Relaxed structures: Ba4Hf3ZrS12

A uniaxial stress strained Ba4Hf3ZrS12 along [001]. Positive strain is tensile. Indices refer to the conventional cell of the ordered crystal (P-1). The atoms and the rest of the lattice relaxed, so that the only stress is the imposed one.

Ba4Hf3ZrS12 (P-1), -1% uniaxial strain along [001], relaxed in r2SCAN (VASP):
{"group": "P-1", "cell": {"a": 7.042, "b": 7.073, "c": 9.866, "alpha": 90.05, "beta": 90.01, "gamma": 90.01}, "sites": [["Ba", "2i", 0.0077, 0.9594, 0.7507], ["Ba", "2i", 0.4925, 0.46, 0.7508], ["Hf", "1c", 0, 0.5, 0], ["Hf", "1d", 0.5, 0, 0], ["Hf", "1g", 0, 0.5, 0.5], ["S", "2i", 0.0626, 0.4953, 0.2498], ["S", "2i", 0.2146, 0.2171, 0.5326], ["S", "2i", 0.2187, 0.2184, 0.9674], ["S", "2i", 0.2812, 0.7182, 0.9674], ["S", "2i", 0.2824, 0.7142, 0.5327], ["S", "2i", 0.4371, 0.9952, 0.2485], ["Zr", "1f", 0.5, 0, 0.5]]}

Ba4Hf3ZrS12 (P-1), -1% uniaxial strain along [001], relaxed in PBEsol (VASP):
{"group": "P-1", "cell": {"a": 6.939, "b": 7.028, "c": 9.767, "alpha": 90.04, "beta": 90.01, "gamma": 90.01}, "sites": [["Ba", "2i", 0.0103, 0.9502, 0.7505], ["Ba", "2i", 0.4897, 0.4507, 0.7506], ["Hf", "1c", 0, 0.5, 0], ["Hf", "1d", 0.5, 0, 0], ["Hf", "1g", 0, 0.5, 0.5], ["S", "2i", 0.0666, 0.495, 0.2498], ["S", "2i", 0.2105, 0.2129, 0.5348], ["S", "2i", 0.2137, 0.2137, 0.9653], ["S", "2i", 0.2862, 0.7136, 0.9653], ["S", "2i", 0.287, 0.7104, 0.5349], ["S", "2i", 0.4331, 0.9947, 0.2488], ["Zr", "1f", 0.5, 0, 0.5]]}

Ba4Hf3ZrS12 (P-1), -2% uniaxial strain along [001], relaxed in r2SCAN (VASP):
{"group": "P-1", "cell": {"a": 7.073, "b": 7.079, "c": 9.766, "alpha": 90.05, "beta": 90.01, "gamma": 90.01}, "sites": [["Ba", "2i", 0.0069, 0.961, 0.7507], ["Ba", "2i", 0.4933, 0.4616, 0.7508], ["Hf", "1c", 0, 0.5, 0], ["Hf", "1d", 0.5, 0, 0], ["Hf", "1g", 0, 0.5, 0.5], ["S", "2i", 0.0658, 0.4948, 0.2498], ["S", "2i", 0.2177, 0.22, 0.5342], ["S", "2i", 0.2214, 0.2209, 0.966], ["S", "2i", 0.2786, 0.7207, 0.9659], ["S", "2i", 0.2793, 0.7172, 0.5344], ["S", "2i", 0.4337, 0.9944, 0.2485], ["Zr", "1f", 0.5, 0, 0.5]]}

Ba4Hf3ZrS12 (P-1), -2% uniaxial strain along [001], relaxed in PBEsol (VASP):
{"group": "P-1", "cell": {"a": 6.973, "b": 7.031, "c": 9.668, "alpha": 90.04, "beta": 90.01, "gamma": 90.01}, "sites": [["Ba", "2i", 0.0094, 0.952, 0.7504], ["Ba", "2i", 0.4907, 0.4525, 0.7506], ["Hf", "1c", 0, 0.5, 0], ["Hf", "1d", 0.5, 0, 0], ["Hf", "1g", 0, 0.5, 0.5], ["S", "2i", 0.07, 0.4941, 0.2498], ["S", "2i", 0.2135, 0.2156, 0.5363], ["S", "2i", 0.2166, 0.2162, 0.9638], ["S", "2i", 0.2834, 0.7161, 0.9637], ["S", "2i", 0.284, 0.7131, 0.5365], ["S", "2i", 0.4296, 0.9937, 0.2488], ["Zr", "1f", 0.5, 0, 0.5]]}

Ba4Hf3ZrS12 (P-1), -3% uniaxial strain along [001], relaxed in r2SCAN (VASP):
{"group": "P-1", "cell": {"a": 7.083, "b": 7.105, "c": 9.666, "alpha": 90.01, "beta": 90.05, "gamma": 90.02}, "sites": [["Ba", "2i", 0.0367, 0.9938, 0.2494], ["Ba", "2i", 0.4639, 0.4941, 0.7507], ["Hf", "1c", 0, 0.5, 0], ["Hf", "1d", 0.5, 0, 0], ["Hf", "1f", 0.5, 0, 0.5], ["S", "2i", 0.0064, 0.5697, 0.7514], ["S", "2i", 0.223, 0.2208, 0.5356], ["S", "2i", 0.2237, 0.2243, 0.9646], ["S", "2i", 0.2765, 0.7243, 0.0357], ["S", "2i", 0.2798, 0.7238, 0.4641], ["S", "2i", 0.4943, 0.069, 0.2498], ["Zr", "1g", 0, 0.5, 0.5]]}

Ba4Hf3ZrS12 (P-1), -3% uniaxial strain along [001], relaxed in PBEsol (VASP):
{"group": "P-1", "cell": {"a": 7.007, "b": 7.032, "c": 9.569, "alpha": 90.04, "beta": 90.01, "gamma": 90.03}, "sites": [["Ba", "2i", 0.0087, 0.9539, 0.7504], ["Ba", "2i", 0.4916, 0.4544, 0.7505], ["Hf", "1c", 0, 0.5, 0], ["Hf", "1d", 0.5, 0, 0], ["Hf", "1g", 0, 0.5, 0.5], ["S", "2i", 0.0736, 0.4935, 0.2498], ["S", "2i", 0.2164, 0.2183, 0.5377], ["S", "2i", 0.2193, 0.2186, 0.9625], ["S", "2i", 0.2808, 0.7185, 0.962], ["S", "2i", 0.281, 0.7158, 0.5382], ["S", "2i", 0.4257, 0.9923, 0.2488], ["Zr", "1f", 0.5, 0, 0.5]]}

Ba4Hf3ZrS12 (P-1), -3% uniaxial strain along [001], other dimensions held, relaxed in r2SCAN (VASP):
{"group": "P-1", "cell": {"a": 7.012, "b": 7.064, "c": 9.666, "alpha": 90.05, "beta": 90.01, "gamma": 90.0}, "sites": [["Ba", "2i", 0.0077, 0.9589, 0.7506], ["Ba", "2i", 0.4927, 0.4595, 0.7507], ["Hf", "1c", 0, 0.5, 0], ["Hf", "1d", 0.5, 0, 0], ["Hf", "1g", 0, 0.5, 0.5], ["S", "2i", 0.0679, 0.4943, 0.2498], ["S", "2i", 0.2167, 0.2193, 0.5353], ["S", "2i", 0.2203, 0.2201, 0.9649], ["S", "2i", 0.2797, 0.7199, 0.9651], ["S", "2i", 0.2805, 0.7164, 0.5352], ["S", "2i", 0.4314, 0.9945, 0.2486], ["Zr", "1f", 0.5, 0, 0.5]]}

Ba4Hf3ZrS12 (P-1), -3% uniaxial strain along [001], other dimensions held, relaxed in PBEsol (VASP):
{"group": "P-1", "cell": {"a": 6.907, "b": 7.021, "c": 9.569, "alpha": 90.04, "beta": 90.01, "gamma": 90.01}, "sites": [["Ba", "2i", 0.0105, 0.9492, 0.7504], ["Ba", "2i", 0.4899, 0.4497, 0.7505], ["Hf", "1c", 0, 0.5, 0], ["Hf", "1d", 0.5, 0, 0], ["Hf", "1g", 0, 0.5, 0.5], ["S", "2i", 0.0724, 0.4941, 0.2498], ["S", "2i", 0.212, 0.2146, 0.5373], ["S", "2i", 0.2149, 0.2151, 0.9629], ["S", "2i", 0.2851, 0.715, 0.9626], ["S", "2i", 0.2855, 0.7121, 0.5376], ["S", "2i", 0.427, 0.9933, 0.2489], ["Zr", "1f", 0.5, 0, 0.5]]}
